Relaxed structures from a DFT study of N on O's site in MgAl2O4 (Fd-3m)

They can include metastable forms and reference structures, such as a clean host or a free molecule. Learned potentials proposed many of the starting structures, and made any amorphous part.

A periodic cell (Al24Mg12NO47, charge -1), relaxed in r2SCAN:
84
Lattice="-8.0847 -4.0424 4.0424 -4.0424 4.0424 8.0847 -4.0424 8.0847 -4.0424" pbc="T T T"
Al -4.041 6.066 -2.021
Al -6.062 8.076 -2.02
O -5.95 6.172 -1.913
O -9.993 3.92 -0.127
O -4.153 6.172 -0.106
O -5.954 7.972 -0.112
Al -2.019 2.018 -0.007
Al -8.078 4.045 -0.001
Al -6.062 6.058 0
O -3.931 1.908 0.106
O -6.151 4.142 0.096
O -7.94 5.941 0.074
Mg -7.075 1.018 1.017
Mg -11.121 5.046 1.003
Mg -7.062 9.1 1.006
O -3.936 0.103 1.916
O -10.21 1.921 1.915
O -2.129 1.907 1.907
O -7.936 4.121 1.896
O -6.177 5.946 1.904
Al -10.106 0.007 2.019
Al -4.038 2.019 2.02
Al -6.057 4.045 2.009
Al -8.145 6.061 2.017
Al -10.109 8.025 2.018
O -8.198 -0.11 2.124
O -5.938 2.135 2.122
O -12.251 3.919 2.131
O -4.14 3.935 2.128
N -10.011 6.16 2.116
O -8.156 8.015 2.146
Mg -9.108 3.075 3.016
Mg -5.077 7.066 3.034
Mg -5.065 -1.021 3.062
O -8.211 -1.914 3.914
O -10 -0.11 3.927
O -4.144 2.133 3.927
O -5.943 3.932 3.93
Al -8.084 0.008 4.04
Al -6.068 2.023 4.039
Al -12.127 4.044 4.047
Al -4.036 4.038 4.039
Al -10.111 6.06 3.981
O -8.153 6.19 3.97
O -9.978 8.015 3.968
Al -8.086 8.084 4.038
O -6.19 0.147 4.114
O -7.988 1.937 4.137
O -10.23 4.12 4.188
O -12.05 5.94 4.184
O -6.16 8.207 4.163
O -7.963 10.007 4.162
Mg -11.108 1.018 5.05
Mg -7.07 5.043 5.055
Mg -11.12 9.1 5.062
O -8.01 0.146 5.936
O -6.181 1.908 5.943
O -10.22 5.946 5.946
O -12.029 4.143 5.973
O -3.934 4.145 5.95
O -7.962 8.206 5.963
Al -8.087 2.023 6.056
Al -10.115 4.045 6.066
Al -12.124 6.059 6.063
Al -14.144 8.076 6.063
O -10.003 2.134 6.187
O -8.194 3.931 6.181
O -14.037 6.172 6.174
O -5.956 6.173 6.168
O -12.237 7.972 6.17
Mg -9.09 7.066 7.047
Mg -9.063 -1.021 7.061
Mg -5.053 3.008 7.071
O -8.198 2.134 7.98
O -9.997 3.935 7.983
O -12.23 6.173 7.971
Al -10.105 2.019 8.086
Al -8.086 4.038 8.088
Al -14.145 6.066 8.084
O -10.208 0.103 8.189
O -12.019 1.908 8.194
O -6.174 4.144 8.19
O -10.217 1.908 9.995
Al -12.13 2.019 10.105

A periodic cell (Al24Mg12NO47, charge +1, atomic moments summing to 1.4 μB), relaxed in r2SCAN:
84
Lattice="-8.0847 -4.0424 4.0424 -4.0424 4.0424 8.0847 -4.0424 8.0847 -4.0424" pbc="T T T"
Al -4.05 6.05 -2.018
O -5.969 6.159 -1.905
O -9.993 3.907 -0.135
O -4.146 6.172 -0.109
O -5.952 7.971 -0.103
Al -2.036 2.03 -0.007
Al -8.092 4.043 0.004
Al -6.05 6.065 -0.001
O -3.934 1.91 0.117
O -6.182 4.163 0.126
O -7.996 5.96 0.147
Mg -11.273 4.916 0.858
Mg -7.068 1.01 1.01
Mg -7.075 9.094 1.002
O -3.937 0.107 1.917
O -10.225 1.91 1.902
O -2.129 1.907 1.913
O -7.987 4.176 1.928
O -6.132 5.961 1.918
Al -10.104 0.003 2.021
Al -2.039 -0.007 2.026
Al -4.037 2.019 2.026
Al -6.042 4.04 2.023
N -10.055 6.009 2.034
O -8.193 -0.102 2.126
O -5.958 2.133 2.131
O -12.263 3.905 2.135
O -4.146 3.929 2.129
Al -7.972 6.074 2.056
O -8.223 7.957 2.126
Mg -5.058 -1.015 3.032
Mg -9.099 3.018 3.025
Mg -5.021 7.089 3.038
O -8.221 -1.897 3.903
O -9.999 -0.102 3.932
O -4.159 2.129 3.936
O -5.952 3.944 3.926
O -8.19 6.184 3.938
O -10.004 7.944 3.892
Al -8.089 -0.001 4.036
Al -6.067 2.045 4.026
Al -12.121 4.043 4.034
Al -4.034 4.042 4.038
O -10.196 4.177 4.137
O -11.976 5.96 4.13
Al -8.071 8.092 4.052
O -6.177 8.193 4.14
O -7.987 9.993 4.14
O -6.165 0.102 4.178
O -7.97 1.909 4.153
Al -10.068 6.069 4.164
Mg -11.123 9.09 5.047
Mg -11.114 1.01 5.057
Mg -7.065 5.05 5.061
O -6.178 1.968 5.945
O -12 4.162 5.943
O -7.987 8.192 5.947
O -7.943 0.101 5.957
O -3.927 4.156 5.952
O -10.208 5.96 5.999
Al -6.052 0.145 6.066
Al -8.098 2.043 6.057
Al -10.103 4.038 6.085
Al -12.126 6.065 6.077
O -9.993 2.133 6.167
O -8.2 3.943 6.173
O -14.029 6.16 6.158
O -5.962 6.184 6.163
O -12.228 7.971 6.173
Mg -9.09 -1.015 7.066
Mg -5.054 3.054 7.07
Mg -9.087 7.091 7.106
O -8.188 2.129 7.965
O -9.995 3.927 7.979
O -12.235 6.172 7.981
Al -10.099 2.017 8.088
Al -8.085 4.043 8.09
Al -14.144 6.051 8.077
O -10.207 0.106 8.188
O -12.008 1.909 8.19
O -6.172 4.156 8.197
O -10.212 1.906 9.995
Al -10.098 -0.006 10.087
Al -12.131 2.03 10.088

A periodic cell (Al24Mg12NO47, charge +3), relaxed in r2SCAN:
84
Lattice="-8.0847 -4.0424 4.0424 -4.0424 4.0424 8.0847 -4.0424 8.0847 -4.0424" pbc="T T T"
Al -4.086 6.034 -2.029
O -6.003 6.128 -1.886
O -10.008 3.898 -0.192
Al -8.151 4.067 -0.089
O -4.154 6.173 -0.111
O -5.988 7.96 -0.081
Al -2.018 2.045 0.021
Al -6.078 6.067 -0.01
O -3.934 1.935 0.142
O -6.281 4.138 0.225
O -8.012 5.957 0.191
Mg -11.243 4.863 0.896
Mg -7.074 1.041 1.045
Mg -7.109 9.115 0.99
O -3.944 0.122 1.938
O -10.268 1.876 1.859
O -2.117 1.904 1.934
O -6.129 5.932 1.938
Al -2.066 -0.011 2.024
Al -4.003 2.02 2.044
Al -5.848 4.068 2.036
O -5.978 2.203 2.14
O -12.331 3.886 2.117
O -4.058 3.942 2.139
O -8.494 4.376 2.052
Al -7.912 6.172 2.079
O -8.278 7.955 2.103
O -8.187 -0.082 2.152
N -9.818 4.967 2.398
Mg -9.104 2.764 3.024
Mg -4.975 7.111 3.022
Mg -5.06 -1.001 3.052
O -10.153 4.294 3.706
O -10.021 7.955 3.847
O -9.974 -0.082 3.94
O -4.169 2.167 3.938
O -5.957 3.994 3.893
O -8.18 6.238 3.946
O -8.172 -1.898 3.957
Al -6.057 2.085 4.028
Al -12.202 4.059 3.979
Al -8.063 -0.013 4.064
Al -4.01 4.071 4.063
O -11.941 5.959 4.109
Al -8.07 8.116 4.063
O -6.18 8.18 4.113
O -8.006 9.99 4.122
O -6.148 0.127 4.204
O -7.937 1.91 4.187
Al -10.05 6.157 4.182
Mg -11.138 9.111 5.01
Mg -11.078 1.039 5.054
Mg -7.054 5.085 5.072
O -6.179 2.049 5.948
O -11.911 4.144 5.856
O -3.921 4.172 5.947
O -7.927 0.13 5.979
O -10.19 5.938 5.981
Al -12.135 6.07 6.039
O -8.013 8.179 5.95
Al -6.067 0.259 6.062
Al -8.1 2.087 6.069
O -9.988 2.205 6.15
O -14.015 6.137 6.131
O -12.215 7.966 6.137
Al -6.067 8.061 6.06
O -8.231 3.995 6.169
O -5.933 6.184 6.194
Al -10.09 4.075 6.265
Mg -9.078 -1 7.064
Mg -5.046 3.103 7.084
Mg -9.112 7.106 7.146
O -8.192 2.168 7.957
Al -14.156 6.038 8.044
O -12.24 6.187 7.978
Al -10.085 2.024 8.123
O -9.99 3.947 8.06
Al -8.068 4.071 8.116
O -10.19 0.123 8.184
O -11.986 1.935 8.195
O -6.184 4.172 8.208
O -10.194 1.908 10.011
Al -10.108 -0.006 10.063
Al -12.106 2.046 10.112

A periodic cell (Al24Mg12NO47, atomic moments summing to 0.7 μB), relaxed in r2SCAN:
84
Lattice="-8.0847 -4.0424 4.0424 -4.0424 4.0424 8.0847 -4.0424 8.0847 -4.0424" pbc="T T T"
Al -4.054 6.056 -2.018
O -5.966 6.16 -1.919
O -10.003 3.946 -0.094
O -4.162 6.166 -0.107
O -5.961 7.966 -0.11
Al -2.023 2.027 -0.004
Al -8.087 4.051 0.012
Al -6.067 6.06 -0.001
O -3.927 1.91 0.11
O -6.173 4.153 0.11
O -7.969 5.957 0.112
Mg -7.071 1.016 1.013
Mg -11.19 5.045 1.001
Mg -7.055 9.115 1.002
O -3.929 0.112 1.912
O -10.229 1.914 1.915
O -2.12 1.912 1.91
O -7.963 4.155 1.917
O -6.163 5.957 1.913
Al -2.027 -0.005 2.022
Al -4.033 2.026 2.019
Al -6.052 4.05 2.017
Al -8.061 6.085 2.043
O -8.201 -0.102 2.12
O -5.945 2.145 2.118
O -12.253 3.916 2.143
O -4.142 3.937 2.129
N -9.984 6.178 2.137
O -8.161 8.012 2.138
Mg -5.05 -1.013 3.034
Mg -9.107 3.046 3.02
Mg -5.056 7.07 3.049
O -8.206 -1.895 3.917
O -10.006 -0.101 3.923
O -4.147 2.136 3.927
O -5.943 3.941 3.929
O -10.008 7.92 3.877
Al -8.094 0.019 4.025
Al -6.066 2.042 4.021
Al -4.03 4.042 4.039
O -8.163 6.181 3.968
Al -8.074 8.079 4.035
O -6.177 0.147 4.104
O -7.979 1.933 4.139
Al -12.138 4.032 4.058
Al -10.096 5.994 4.069
O -10.225 4.111 4.191
O -12.032 5.934 4.183
O -6.171 8.203 4.158
O -7.99 9.994 4.156
Mg -11.115 9.07 5.038
Mg -11.112 1.018 5.055
Mg -7.063 5.039 5.066
O -7.984 0.136 5.926
O -6.172 1.921 5.937
O -7.99 8.194 5.948
Al -6.05 0.024 5.989
O -12.025 4.146 5.976
O -3.93 4.154 5.954
O -10.216 5.944 5.968
Al -8.088 2.027 6.055
Al -10.116 4.027 6.089
Al -12.133 6.06 6.079
Al -14.146 8.09 6.069
Al -6.071 8.086 6.061
O -9.997 2.126 6.188
O -8.196 3.931 6.182
O -14.042 6.185 6.191
O -5.955 6.177 6.17
O -12.236 7.975 6.182
Mg -9.061 -1.013 7.066
Mg -5.053 3.03 7.066
Mg -9.094 7.07 7.081
O -8.185 2.125 7.975
O -9.991 3.928 7.99
O -12.242 6.182 7.987
Al -10.097 2.014 8.092
Al -8.079 4.038 8.089
Al -14.155 6.069 8.095
O -10.201 0.102 8.197
O -12.01 1.907 8.197
O -6.167 4.154 8.193
O -10.214 1.911 9.999
Al -12.129 2.027 10.101

A periodic cell (Al24Mg12NO47, charge +2, atomic moments summing to 0.7 μB), relaxed in r2SCAN:
84
Lattice="-8.0847 -4.0424 4.0424 -4.0424 4.0424 8.0847 -4.0424 8.0847 -4.0424" pbc="T T T"
Al -2.02 4.033 -2.017
Al -4.069 6.037 -2.008
Al -6.075 8.075 -2.006
O -5.976 6.132 -1.9
O -10.039 3.906 -0.205
Al -8.159 4.078 -0.089
O -4.168 6.143 -0.085
O -5.96 7.955 -0.085
Al -2.015 2.039 0.012
Al -6.067 6.065 -0.017
O -3.92 1.931 0.136
O -7.96 5.981 0.13
O -6.275 4.134 0.222
Mg -11.275 4.866 0.889
Mg -7.072 1.034 1.009
Mg -7.076 9.127 0.975
O -3.929 0.119 1.929
O -10.254 1.892 1.897
O -2.103 1.906 1.932
O -8.561 4.388 1.928
O -6.148 5.924 1.943
Al -3.997 2.01 2.033
Al -5.846 4.066 2.022
N -9.641 5.374 1.999
Al -7.923 6.225 2.047
O -8.18 -0.093 2.131
O -5.965 2.19 2.123
O -4.06 3.934 2.135
O -8.24 8.008 2.112
O -12.274 3.882 2.166
Mg -5.058 -1.004 3.028
Mg -9.222 2.935 3.115
Mg -5.021 7.093 3.065
O -10.025 7.889 3.825
O -8.179 -1.894 3.938
O -9.975 -0.09 3.937
O -4.171 2.159 3.927
O -5.964 3.981 3.877
O -8.178 6.206 3.937
Al -8.069 0.003 4.039
Al -6.073 2.076 4.011
O -7.964 1.927 4.148
Al -12.135 4.036 4.066
Al -4.005 4.06 4.056
O -11.954 5.944 4.123
Al -8.089 8.097 4.077
O -6.197 8.191 4.144
O -8.015 9.984 4.147
O -6.146 0.126 4.187
O -10.211 4.148 4.22
Al -10.061 6.031 4.195
Mg -11.111 9.077 5.01
Mg -11.069 1.028 5.06
Mg -7.057 5.067 5.072
O -6.179 2.034 5.936
O -3.934 4.164 5.939
O -7.918 0.12 5.955
O -12.021 4.169 5.977
O -10.218 5.975 6.022
O -8.013 8.181 5.962
Al -6.051 0.247 6.053
Al -8.097 2.076 6.064
Al -10.113 4.047 6.123
Al -12.137 6.061 6.075
O -14.027 6.154 6.144
O -12.227 7.973 6.141
O -9.978 2.147 6.184
O -8.2 3.97 6.187
O -5.94 6.184 6.183
Mg -9.059 -1.004 7.07
Mg -5.046 3.083 7.08
Mg -9.112 7.096 7.148
O -8.174 2.147 7.967
O -9.987 3.94 8
O -12.262 6.215 8.008
Al -10.085 2.029 8.1
Al -8.073 4.06 8.098
Al -14.165 6.051 8.064
O -10.191 0.109 8.186
O -11.997 1.915 8.192
O -6.159 4.17 8.215
O -10.204 1.91 9.996
Al -10.112 -0.008 10.062
Al -12.113 2.04 10.099

A periodic cell (Al24Mg12NO47, charge +5), relaxed in r2SCAN:
84
Lattice="-8.0847 -4.0424 4.0424 -4.0424 4.0424 8.0847 -4.0424 8.0847 -4.0424" pbc="T T T"
Al -4.062 6.017 -2.082
O -5.973 6.11 -1.963
O -4.153 6.162 -0.208
O -5.933 7.94 -0.153
O -9.934 3.925 -0.082
Al -6.031 6.029 -0.069
Al -2.045 1.975 0.007
O -3.962 1.897 0.135
Al -8.049 4.054 0.062
O -6.14 4.143 0.15
O -7.943 5.955 0.191
Mg -11.232 4.896 0.865
Mg -6.957 9.123 0.969
Mg -7.03 0.989 1.058
O -3.98 0.052 1.909
O -2.173 1.812 1.907
O -10.223 1.885 1.941
O -5.95 5.932 1.891
Al -2.064 -0.061 1.984
Al -5.966 4.011 2.035
O -7.928 4.21 1.978
Al -7.713 6.057 2.025
Al -9.851 8.338 2.023
O -8.191 -0.098 2.15
Al -4.065 1.924 2.053
O -12.263 3.872 2.061
O -8.117 7.901 2.103
O -5.944 2.119 2.178
O -3.991 3.873 2.181
N -11.62 6.511 2.614
Mg -9.071 3.022 3.033
Mg -4.932 7.122 3.032
Mg -5.033 -1.042 3.088
O -12.33 6.116 3.553
O -9.963 7.815 3.806
O -8.178 -1.912 3.94
Al -8.054 -0.048 3.949
Al -12.151 3.941 3.932
O -5.925 3.924 3.943
O -8.065 6.159 3.864
Al -6.054 2.048 4.043
O -4.176 2.088 3.995
O -10.268 4.339 4.015
Al -7.936 8.087 4.036
Al -4.048 4.034 4.133
O -6.101 8.194 4.141
O -7.962 9.948 4.109
O -9.93 -0.141 4.16
O -6.188 0.039 4.304
O -7.981 1.825 4.253
Al -9.764 6.051 4.301
Mg -11.228 1.078 4.958
Mg -11.154 9.062 4.989
Mg -6.951 5.072 5.085
O -12.023 4.262 5.81
O -7.961 8.139 5.918
O -6.237 1.96 6.008
O -3.916 4.156 6.009
O -10.274 6.003 5.975
O -10.003 2.086 6.126
Al -8.106 2.27 6.052
Al -10.165 4.047 6.089
O -8.276 4.058 6.102
Al -14.11 8.089 6.071
O -7.932 -0.379 6.209
O -13.977 6.17 6.204
O -5.94 6.22 6.227
O -12.192 7.944 6.189
Al -12.132 6.092 6.296
Mg -9.941 -0.456 6.498
Mg -5.035 3.062 7.11
Mg -9.073 7.088 7.122
O -8.21 2.139 7.894
O -10.041 3.923 7.937
Al -10.118 2.032 8.147
Al -8.119 4.067 8.106
Al -14.118 6.066 8.126
O -12.206 6.177 8.088
O -10.223 0.138 8.249
O -12.014 1.911 8.228
O -6.219 4.132 8.162
O -10.196 1.923 10.034
Al -12.107 2.011 10.118
Al -14.122 4.039 10.093

A periodic cell (Al24Mg12NO47, charge +4, atomic moments summing to 0.8 μB), relaxed in r2SCAN:
84
Lattice="-8.0847 -4.0424 4.0424 -4.0424 4.0424 8.0847 -4.0424 8.0847 -4.0424" pbc="T T T"
Al -4.061 6.017 -2.056
O -5.978 6.116 -1.939
O -4.151 6.162 -0.168
O -9.965 3.933 -0.078
Al -6.035 6.036 -0.05
O -5.942 7.945 -0.139
Al -2.041 1.978 -0.004
O -3.959 1.908 0.127
Al -8.072 4.055 0.058
O -6.157 4.146 0.151
O -7.961 5.956 0.189
Mg -11.256 4.916 0.9
Mg -7.039 0.999 1.042
Mg -6.993 9.111 0.981
O -3.976 0.067 1.904
O -2.157 1.814 1.897
O -10.219 1.88 1.94
O -5.995 5.936 1.906
Al -2.059 -0.055 1.994
Al -4.051 1.952 2.042
Al -5.983 4.012 2.032
O -7.949 4.201 1.971
Al -7.765 6.061 2.03
O -8.195 -0.098 2.13
O -12.268 3.851 2.08
O -8.18 7.9 2.095
O -5.948 2.122 2.168
O -4.016 3.881 2.173
N -11.426 6.368 2.559
Mg -9.076 3.011 3.045
Mg -4.956 7.128 3.027
Mg -5.036 -1.033 3.075
O -12.075 6.061 3.688
O -8.171 6.152 3.848
O -8.178 -1.926 3.899
Al -8.04 -0.06 3.943
O -5.938 3.926 3.938
O -9.93 7.918 3.882
Al -6.049 2.037 4.039
O -4.168 2.102 3.979
Al -12.148 3.972 3.951
O -9.913 -0.15 4.139
Al -4.041 4.037 4.098
O -10.238 4.265 4.08
Al -8.007 8.092 4.051
O -6.146 8.182 4.134
O -7.966 9.964 4.123
Al -9.926 6.084 4.236
O -6.172 0.075 4.258
O -7.986 1.822 4.255
Mg -11.188 1.053 4.986
Mg -7.002 5.094 5.047
Mg -11.157 9.072 5.006
O -12.037 4.26 5.835
O -7.956 8.149 5.943
O -6.235 1.972 5.994
O -3.92 4.156 5.98
O -10.286 6.014 5.968
Al -5.9 0.236 6.089
O -9.983 2.095 6.136
Al -8.095 2.282 6.051
Al -10.156 4.067 6.06
O -8.259 4.064 6.12
Al -14.125 8.098 6.073
O -7.751 -0.427 6.185
O -13.996 6.176 6.195
O -5.953 6.211 6.2
O -12.214 7.961 6.202
Al -12.143 6.1 6.266
Mg -9.711 -0.56 6.587
Mg -5.034 3.064 7.1
Mg -9.089 7.089 7.111
O -8.202 2.146 7.9
O -10.038 3.934 7.928
Al -10.113 2.04 8.123
Al -8.115 4.075 8.1
Al -14.142 6.065 8.121
O -12.23 6.177 8.072
O -10.214 0.143 8.24
O -12.012 1.917 8.205
O -6.212 4.132 8.164
O -10.2 1.93 10.014
Al -12.116 2.011 10.097
Al -14.129 4.036 10.091

A periodic cell (Al24Mg12NO47, charge +5), relaxed in r2SCAN:
84
Lattice="-8.0847 -4.0424 4.0424 -4.0424 4.0424 8.0847 -4.0424 8.0847 -4.0424" pbc="T T T"
Al -4.04 6.038 -1.951
O -5.94 6.166 -1.874
Al -6.046 8.076 -1.94
O -9.944 3.921 -0.074
O -4.117 6.163 -0.079
O -5.919 7.981 -0.063
Al -6.005 6.065 0.025
Al -2.166 2.057 0.075
Al -8.06 4.039 0.057
O -3.969 1.898 0.176
O -6.152 4.163 0.173
O -7.935 5.958 0.213
Mg -11.701 4.317 0.439
Mg -7.011 1.021 0.998
Mg -7.035 9.081 1.047
O -3.909 0.089 1.947
O -10.217 1.868 1.924
O -2.151 1.913 1.954
Al -6.004 4.066 2.027
O -7.927 4.193 1.978
O -6.046 5.969 1.953
O -8.173 -0.105 2.126
Al -4.05 1.992 2.1
Al -7.827 6.051 2.055
O -8.249 7.92 2.119
Al -9.991 8.285 2.149
O -5.97 2.109 2.233
O -12.217 3.92 2.194
O -4.133 3.885 2.189
Mg -4.929 -1.15 3
Mg -9.156 3.106 2.984
Mg -4.977 7.113 3.056
Al -8.27 0.212 3.877
O -8.281 6.171 3.862
O -10.024 7.918 3.891
O -10.02 -0.106 3.968
O -4.22 2.114 4.048
Al -6.083 2.28 4.038
O -5.923 4.051 3.998
O -8.022 -1.836 4.12
Al -12.083 4.04 4.079
Al -3.993 4.058 4.061
Al -8.068 8.1 4.074
O -7.994 10.072 4.146
O -7.957 1.93 4.185
O -10.162 4.191 4.212
O -11.931 5.959 4.207
O -6.202 8.156 4.15
O -6.295 -0.399 4.332
Al -10.089 6.048 4.312
N -7.091 -1.397 5.056
Mg -11.146 1.024 5.128
Mg -7.063 5.191 5.08
Mg -11.093 9.081 5.105
O -7.819 -0.393 5.842
O -6.261 1.892 5.88
O -7.993 8.155 5.939
O -11.969 4.164 5.988
Al -6.101 8.078 6.041
Al -8.104 2.279 6.06
Al -10.114 4.068 6.137
O -3.896 4.213 6.12
O -10.191 5.97 6.093
Al -12.117 6.065 6.138
Al -14.078 8.073 6.096
O -9.91 2.109 6.172
O -8.146 4.049 6.217
O -14.016 6.164 6.202
O -12.2 7.981 6.221
O -5.855 6.183 6.288
Mg -5.163 3.007 6.979
Mg -9.142 -1.148 7.212
Mg -9.087 7.112 7.164
O -8.095 2.114 7.922
O -9.953 3.882 8.008
O -12.218 6.161 8.026
Al -10.042 1.991 8.093
Al -8.079 4.059 8.149
Al -14.089 6.039 8.102
O -10.197 0.088 8.234
O -11.966 1.896 8.175
O -6.031 4.21 8.242
O -10.188 1.91 9.992
Al -12.067 2.058 9.979

A periodic cell (Al24Mg12NO47, charge +4, atomic moments summing to 0.8 μB), relaxed in r2SCAN:
84
Lattice="-8.0847 -4.0424 4.0424 -4.0424 4.0424 8.0847 -4.0424 8.0847 -4.0424" pbc="T T T"
Al -4.088 6.037 -2.037
O -5.992 6.141 -1.884
O -9.995 3.911 -0.173
Al -8.132 4.055 -0.127
O -4.143 6.178 -0.114
O -5.998 7.957 -0.074
Al -2.027 2.054 0.015
Al -6.062 6.059 -0.02
O -3.93 1.938 0.151
O -6.278 4.139 0.225
O -8.016 5.939 0.208
Mg -11.299 4.865 0.833
Mg -7.109 9.139 0.985
Mg -7.059 1.038 1.052
O -10.286 1.867 1.843
O -3.934 0.126 1.947
O -2.107 1.91 1.937
O -6.114 5.923 1.937
Al -2.062 0.003 2.02
Al -5.819 4.06 2.036
Al -7.853 6.231 2.033
O -8.2 -0.063 2.148
Al -3.991 2.021 2.052
O -5.975 2.207 2.145
O -12.306 3.906 2.131
O -4.046 3.943 2.142
O -8.524 4.317 2.075
O -8.284 7.974 2.092
N -9.771 4.795 2.409
Mg -9.082 2.627 3.022
Mg -4.967 7.106 3.033
Mg -5.057 -0.994 3.052
O -10.094 4.264 3.643
O -10.037 7.98 3.845
O -8.189 -1.88 3.938
O -9.98 -0.066 3.928
O -4.172 2.178 3.941
O -5.959 4.006 3.885
O -8.275 6.217 3.862
Al -6.051 2.095 4.033
Al -12.242 4.05 3.997
Al -8.086 8.139 4.044
Al -8.059 -0.015 4.07
Al -4.001 4.077 4.067
O -11.92 5.941 4.111
O -6.205 8.168 4.094
O -8.014 10.004 4.115
O -6.142 0.121 4.21
O -7.917 1.898 4.21
Al -10.1 6.238 4.276
Mg -7.08 5.091 5.049
Mg -11.145 9.142 5.018
Mg -11.072 1.04 5.066
O -6.178 2.063 5.95
O -11.907 4.141 5.856
O -8.034 8.169 5.925
O -7.919 0.122 5.986
O -3.915 4.18 5.953
O -10.195 5.927 6.016
Al -6.082 8.049 6.047
Al -6.074 0.293 6.054
Al -8.096 2.095 6.076
O -14.014 6.143 6.139
Al -12.15 6.056 6.065
O -12.204 7.957 6.125
O -9.984 2.207 6.155
O -8.243 4.006 6.169
O -5.95 6.188 6.177
Al -10.092 4.06 6.303
Mg -9.077 -0.994 7.071
Mg -5.056 3.118 7.072
Mg -9.097 7.107 7.163
O -8.188 2.179 7.956
Al -14.168 6.039 8.042
O -12.244 6.184 7.991
Al -10.077 2.022 8.135
O -9.985 3.944 8.078
Al -8.062 4.078 8.126
O -10.182 0.125 8.195
O -11.977 1.938 8.198
O -6.176 4.18 8.213
O -10.191 1.911 10.021
Al -10.11 0.004 10.066
Al -12.113 2.055 10.101

A periodic cell (Al24Mg12NO47, charge +1, atomic moments summing to 1.5 μB), relaxed in r2SCAN:
84
Lattice="-8.0847 -4.0424 4.0424 -4.0424 4.0424 8.0847 -4.0424 8.0847 -4.0424" pbc="T T T"
Al -4.054 6.05 -2.029
O -5.958 6.167 -1.921
O -9.995 3.921 -0.113
O -4.146 6.17 -0.121
O -5.955 7.968 -0.11
Al -2.043 2.024 -0.003
Al -8.08 4.024 -0.007
Al -6.047 6.056 -0.016
O -3.938 1.904 0.12
O -6.169 4.154 0.107
O -7.973 5.94 0.112
Mg -11.22 4.975 0.906
Mg -7.081 1.011 1.016
Mg -7.088 9.084 0.995
O -3.937 0.102 1.921
O -10.237 1.902 1.893
O -2.132 1.905 1.916
O -7.951 4.127 1.908
O -6.139 5.946 1.907
Al -2.037 -0.003 2.02
Al -4.041 2.012 2.03
Al -6.038 4.02 2.01
Al -7.978 5.998 2.023
N -9.924 6.244 2.01
O -8.217 -0.105 2.118
O -5.951 2.125 2.126
O -12.242 3.927 2.129
O -4.145 3.923 2.133
O -8.256 7.93 2.115
Mg -5.064 -1.008 3.039
Mg -9.115 3.029 3.012
Mg -5.035 7.076 3.033
O -8.216 -1.89 3.922
O -10.02 -0.107 3.92
O -4.167 2.128 3.942
O -5.957 3.94 3.924
O -8.232 6.157 3.921
O -10.03 7.94 3.908
Al -8.118 0.023 4.023
Al -6.082 2.044 4.024
Al -12.13 4.038 4.036
Al -4.045 4.042 4.044
Al -8.1 8.079 4.043
O -6.203 0.124 4.148
O -7.993 1.931 4.142
O -10.216 4.182 4.136
O -11.996 5.962 4.135
O -6.204 8.176 4.126
O -8.001 9.98 4.129
Al -10.107 6.067 4.195
Mg -11.123 1.008 5.055
Mg -7.077 5.04 5.056
Mg -11.143 9.1 5.056
O -8.018 0.144 5.944
O -6.202 1.953 5.945
O -12.022 4.16 5.942
O -8 8.18 5.935
Al -6.145 0.115 6.049
O -3.939 4.157 5.961
O -10.23 5.953 6.014
Al -8.127 2.05 6.052
Al -10.123 4.037 6.091
Al -12.154 6.058 6.076
Al -6.081 8.076 6.053
O -10.021 2.145 6.172
O -8.218 3.947 6.175
O -14.057 6.162 6.166
O -5.97 6.173 6.167
O -12.246 7.961 6.171
Mg -9.109 -1.003 7.071
Mg -5.069 3.045 7.067
Mg -9.084 7.076 7.102
O -8.205 2.134 7.967
O -10.008 3.929 7.987
O -12.255 6.16 7.974
Al -10.114 2.021 8.094
Al -8.095 4.042 8.094
Al -14.162 6.047 8.075
O -10.221 0.109 8.197
O -12.02 1.91 8.195
O -6.178 4.154 8.196
O -10.222 1.91 10.006
Al -10.115 0 10.096
Al -12.139 2.028 10.095
